Relaxed structures: BaTiO3

In BaTiO3, a fraction x of the Ba atoms was replaced by Pb. Every composition used one cell of 10 atoms with 2 of these sites, and the atoms and the lattice relaxed.

BaPbTi2O6 (R3m), unstable to distortion according to a learned potential, relaxed in PBE (VASP):
{"group": "R3m", "cell": {"a": 5.694, "c": 14.144}, "sites": [["Ba", "3a", 0, 0, 0.5025], ["O", "9b", 0.0056, 0.5028, 0.9915], ["O", "9b", 0.1671, 0.3342, 0.8204], ["Pb", "3a", 0, 0, 0.0171], ["Ti", "3a", 0, 0, 0.2595], ["Ti", "3a", 0, 0, 0.7563]]}
